Trigonal TlCdRhF6 from first principles

TlCdRhF6 was modelled from TlCdRhCl6 (P312) by replacing Cl by F.

The geometry is from HSE06 (our DFT code, 420 eV cutoff) under symmetry constraints. Values from r2SCAN (our DFT code) and the machine-learned potential PET-MAD-S 1.6 follow a separate relaxation.

Computing times, on virtual CPUs of a shared AMD EPYC server
Method | k-points | One run
HSE06 (our DFT code) | 6×6×5 | 56 s on 4 CPUs
r2SCAN (our DFT code) | 6×6×5 | 50 s on 1 CPU
SCAN (GPAW) | 6×6×5 | not given
rMS-RPBEl (VASP) | 6×6×5 | not given
r2SCANh (VASP) | 4×4×3 | not given
PET-MAD-S 1.6 | n/a | under 1 s on 1 CPU
PBEsol+DMFT (w2dynamics) | 8×8×6 | not given
One run is the wall time to compute the 9-atom cell from scratch, at fixed geometry with those k-points, plus any analysis of its bands, orbitals and charges, which differs between methods. DMFT's k-points and times are for primitive cells, which can have fewer atoms, and one run covers its bands and all the iterations of its loop.

Spin-orbit coupling is left out of the properties listed below, though the crystal holds Tl.

The crystal is trigonal (P312). Its primitive cell in POSCAR format:
TlCdRhF6
1.0
2.8486 0 4.9339
-5.6972 0 0
0 -5.9763 0
F Rh Cd Tl
6 1 1 1
Direct
0.3856 0.0358 0.6826
0.9642 0.3498 0.6826
0.6502 0.6144 0.6826
0.9642 0.6144 0.3174
0.6502 0.0358 0.3174
0.3856 0.3498 0.3174
0.6667 0.3333 0.5
0.3333 0.6667 0.5
0 0 0

Tl has 6 F at 2.83 Å; Cd has 6 F at 2.25 Å; Rh has 6 F at 1.98 Å.

Property | HSE06 | r2SCAN | PET-MAD-S 1.6
Band gap (eV) | 4.12 | 2.36 | n/a
Formation energy (eV/atom) | −2.030 | −2.065 | −2.087
Volume per atom (Å³) | 18.67 | 18.05 | 18.39
Bulk modulus (GPa) | n/a | n/a | 35
Harmonic-mean electron mass (m_e) | n/a | 1.666 | n/a
Harmonic-mean hole mass (m_e) | n/a | 3.11 | n/a

In HSE06 the gap is indirect. In VASP, PBEsol gives a harmonic-mean hole mass of 3.08 m_e (while in our DFT code it gives 3.37 m_e). Local-orbital PBEsol in the program SIESTA disagrees on the harmonic-mean hole mass, giving 2.30 m_e. Dynamical mean-field theory (PBEsol+DMFT in w2dynamics; U = 4.5 eV and J = 0.67 eV on Rh d; a static U of 12 eV on F p) describes the paramagnet at 600 K. Such results depend on U and J, and a gap is typically 0.6 eV off. The paramagnet is an insulator, whose states are 66% Rh d just below the gap and 81% just above. It has a gap of about 3.2 eV and no large unscreened d moment.

At 0 K, HSE06 finds no imaginary vibration at the zone centre.